Crystal record: Sr2GeReO6 (P-3m1)

This crystal was built from Sr2PbMnO6 (P3m1; itself made from BaMnO3 by substitution) by replacing Pb by Ge, then replacing Mn by Re.

How was it computed?
We optimised the atoms and lattice with plane-wave PBEsol, keeping the symmetry. We then ran r2SCAN+rVV10 on the result. For comparison we relaxed it with the machine-learned potential SevenNet-l3i5.

Computing times, on virtual CPUs of a shared Intel Xeon (Granite Rapids) server
Method | k-points | One run
PBEsol | 6×6×6 | 37 s on 1 CPU
r2SCAN+rVV10 | 6×6×6 | 81 s on 2 CPUs
HSE03 | 4×4×4 | 1.7 min on 4 CPUs
SevenNet-l3i5 | n/a | under 1 s on 1 CPU
One run is the wall time to compute the 10-atom cell from scratch, at fixed geometry with those k-points, plus any analysis of its bands, orbitals and charges, which differs between methods.

A machine-learned potential finds that this structure, once disturbed, distorts and gains at least 78 meV per atom. Spin-orbit coupling is left out of the properties listed below, though the crystal holds Re. Bulk Sr2GeReO6 was computed with parallel spins. At its relaxed geometry under PBEsol, the lower of two antiparallel starts ends about 145 meV per magnetic atom lower, so the moment, gap and stability given are not the ground state's.

Where are the atoms?
The crystal is trigonal (P-3m1). Its primitive cell in fractional coordinates:
a, b, c = 5.481, 5.481, 5.19 Å; α, β, γ = 90°, 90°, 120°
O 0.1561 0.8439 0.7375
O 0.1561 0.3122 0.7375
O 0.6878 0.8439 0.7375
O 0.8439 0.1561 0.201
O 0.8439 0.6878 0.201
O 0.3122 0.1561 0.201
Re 0 0 0.4692
Sr 0.6667 0.3333 0.787
Sr 0.3333 0.6667 0.1515
Ge 0 0 0.9692

What does the calculation predict?
Property | PBEsol | SevenNet-l3i5 | r2SCAN+rVV10
Band gap (eV) | 0.00 | n/a | 0.80
Formation energy (eV/atom) | −2.000 | n/a | n/a
Spin moment per atom (μB) | 0.27 | n/a | 0.30
Volume per atom (Å³) | 13.50 | 13.75 | n/a

It has no band gap in PBEsol, and the states at the Fermi level are mainly Re d and O p.

What is known of its stability?
At 0 K, PBEsol finds it unstable in this magnetic order.